Crystal record: Mg3Zn2HgS6 (P3m1)

This crystal was modelled from Mg3Cd2HgS6 (P3m1; itself made from CdS by substitution) by replacing Cd by Zn.

Method
Structure relaxed by HSE06 in our DFT code. Also run on that structure: PBEsol+SOC (VASP). Relaxed separately: r2SCAN (our DFT code).

Computing times, on virtual CPUs of a shared AMD EPYC server
Method | k-points | One run
HSE06 (our DFT code) | 4×4×1 | 60 s on 1 CPU
r2SCAN (our DFT code) | 8×8×2 | 64 s on 1 CPU
PBEsol+SOC (VASP) | 8×8×2 | not given
r2SCAN+rVV10 (our DFT code) | 8×8×2 | 38 s on 2 CPUs
TASK (VASP) | 8×8×2 | not given
B3PW91 (VASP) | 4×4×1 | not given
One run is the wall time to compute the 12-atom cell from scratch, at fixed geometry with those k-points, plus any analysis of its bands, orbitals and charges, which differs between methods. Semilocal runs correct the energies, forces and stresses of HSE06 (our DFT code) and B3PW91 (VASP) for a coarse k-mesh, and a single run's time leaves them out.

The formation energy's elemental references include the S8 molecule. The HSE06 k-mesh is coarse, which can put its gap about 0.05 eV off.

Structure
data_Mg3Zn2HgS6
_symmetry_space_group_name_H-M 'P3m1'
_symmetry_Int_Tables_number 156
_cell_length_a 3.982
_cell_length_b 3.982
_cell_length_c 19.487
_cell_angle_alpha 90
_cell_angle_beta 90
_cell_angle_gamma 120
loop_
_atom_site_label
_atom_site_fract_x
_atom_site_fract_y
_atom_site_fract_z
Mg1 0 0 0.0013
Mg2 0 0 0.3257
Mg3 0.3333 0.6667 0.8336
S1 0.3333 0.6667 0.2851
S2 0 0 0.1274
S3 0.3333 0.6667 0.6355
S4 0 0 0.4518
S5 0.3333 0.6667 0.9593
S6 0 0 0.7926
Zn1 0.3333 0.6667 0.1646
Zn2 0 0 0.6718
Hg1 0.3333 0.6667 0.5051

Mg has 4 S at 2.43 to 2.46 Å; Zn has 4 S at 2.35 to 2.41 Å; Hg has 4 S at 2.52 to 2.54 Å.

Stability
At 0 K, HSE06 finds no imaginary vibration at the zone centre.

Properties
Band gap (eV): HSE06 gives 2.24, r2SCAN gives 1.66, PBEsol+SOC gives 1.14
Formation energy (eV/atom): HSE06 gives −1.137, r2SCAN gives −1.183
Volume per atom (Å³): HSE06 gives 22.30, r2SCAN gives 22.15
Harmonic-mean electron mass (m_e): r2SCAN gives 0.252
Harmonic-mean hole mass (m_e): r2SCAN gives 0.57

In HSE06 the gap is direct.